Relaxed structures: HfIrPtNi

In HfIrPtNi, one Pt atom in 8 was replaced by Fe, Ga or Au. All runs used one cell of 32 atoms, in which the atoms and the lattice relaxed.

HfIrPtNi (Pmmm), spin-polarized, relaxed in PBEsol:
{"group": "Pmmm", "cell": {"a": 3.818, "b": 3.866, "c": 3.945}, "sites": [["Hf", "1a", 0, 0, 0], ["Ir", "1f", 0.5, 0.5, 0], ["Ni", "1g", 0, 0.5, 0.5], ["Pt", "1d", 0.5, 0, 0.5]]}

Fe substituting for Pt in HfIrPtNi (Pmmm), 1 in 8, spin-polarized, relaxed in r2SCAN:
{"group": "Fmmm", "cell": {"a": 7.975, "b": 15.296, "c": 15.455}, "sites": [["Fe", "4b", 0, 0, 0.5], ["Hf", "16k", 0.25, 0.1251, 0.25], ["Hf", "16o", 0.2499, 0.1251, 0], ["Ir", "16j", 0.25, 0.25, 0.1252], ["Ir", "16n", 0.246, 0, 0.3772], ["Ni", "16m", 0, 0.1244, 0.3766], ["Ni", "16m", 0, 0.1249, 0.125], ["Pt", "4a", 0, 0, 0], ["Pt", "8c", 0, 0.25, 0.25], ["Pt", "8h", 0, 0.2494, 0.5], ["Pt", "8i", 0, 0, 0.2501]]}

Fe substituting for Pt in HfIrPtNi (Pmmm), 1 in 8, spin-polarized, relaxed in PBEsol:
{"group": "Fmmm", "cell": {"a": 7.871, "b": 15.295, "c": 15.381}, "sites": [["Fe", "4b", 0, 0, 0.5], ["Hf", "16k", 0.25, 0.1249, 0.25], ["Hf", "16o", 0.2484, 0.1248, 0.5], ["Ir", "16j", 0.25, 0.25, 0.1253], ["Ir", "16n", 0.2446, 0, 0.3776], ["Ni", "16m", 0, 0.1247, 0.3768], ["Ni", "16m", 0, 0.1248, 0.1247], ["Pt", "4a", 0, 0, 0], ["Pt", "8c", 0, 0.25, 0.25], ["Pt", "8h", 0, 0.2497, 0], ["Pt", "8i", 0, 0, 0.2494]]}

Ga substituting for Pt in HfIrPtNi (Pmmm), 1 in 8, spin-polarized, relaxed in r2SCAN:
{"group": "Fmmm", "cell": {"a": 8.006, "b": 15.357, "c": 15.374}, "sites": [["Ga", "4a", 0, 0, 0], ["Hf", "16k", 0.25, 0.1248, 0.25], ["Hf", "16o", 0.2433, 0.1272, 0.5], ["Ir", "16j", 0.25, 0.25, 0.1256], ["Ir", "16n", 0.2463, 0, 0.1225], ["Ni", "16m", 0, 0.1241, 0.1224], ["Ni", "16m", 0, 0.1254, 0.3749], ["Pt", "4b", 0, 0, 0.5], ["Pt", "8c", 0, 0.25, 0.25], ["Pt", "8h", 0, 0.248, 0], ["Pt", "8i", 0, 0, 0.2505]]}

Ga substituting for Pt in HfIrPtNi (Pmmm), 1 in 8, spin-polarized, relaxed in PBEsol:
{"group": "Fmmm", "cell": {"a": 7.921, "b": 15.306, "c": 15.355}, "sites": [["Ga", "4a", 0, 0, 0], ["Hf", "16j", 0.25, 0.25, 0.1248], ["Hf", "16n", 0.2436, 0, 0.3729], ["Ir", "16k", 0.25, 0.1256, 0.25], ["Ir", "16o", 0.2461, 0.1227, 0], ["Ni", "16m", 0, 0.1226, 0.1244], ["Ni", "16m", 0, 0.125, 0.3747], ["Pt", "4b", 0, 0, 0.5], ["Pt", "8c", 0, 0.25, 0.25], ["Pt", "8h", 0, 0.2492, 0.5], ["Pt", "8i", 0, 0, 0.2483]]}

Au substituting for Pt in HfIrPtNi (Pmmm), 1 in 8, spin-polarized, relaxed in r2SCAN:
{"group": "Fmmm", "cell": {"a": 8.019, "b": 15.31, "c": 15.482}, "sites": [["Au", "4a", 0, 0, 0], ["Hf", "16k", 0.25, 0.125, 0.25], ["Hf", "16o", 0.2451, 0.1264, 0.5], ["Ir", "16j", 0.25, 0.25, 0.1252], ["Ir", "16n", 0.2492, 0, 0.375], ["Ni", "16m", 0, 0.1254, 0.3746], ["Ni", "16m", 0, 0.1257, 0.1258], ["Pt", "4b", 0, 0, 0.5], ["Pt", "8c", 0, 0.25, 0.25], ["Pt", "8h", 0, 0.2482, 0], ["Pt", "8i", 0, 0, 0.2497]]}

Au substituting for Pt in HfIrPtNi (Pmmm), 1 in 8, spin-polarized, relaxed in PBEsol:
{"group": "Fmmm", "cell": {"a": 7.913, "b": 15.319, "c": 15.425}, "sites": [["Au", "4a", 0, 0, 0], ["Hf", "16k", 0.25, 0.125, 0.25], ["Hf", "16o", 0.2454, 0.1263, 0.5], ["Ir", "16j", 0.25, 0.25, 0.1252], ["Ir", "16n", 0.2491, 0, 0.3749], ["Ni", "16m", 0, 0.1253, 0.3749], ["Ni", "16m", 0, 0.1257, 0.1255], ["Pt", "4b", 0, 0, 0.5], ["Pt", "8c", 0, 0.25, 0.25], ["Pt", "8h", 0, 0.2483, 0], ["Pt", "8i", 0, 0, 0.2495]]}
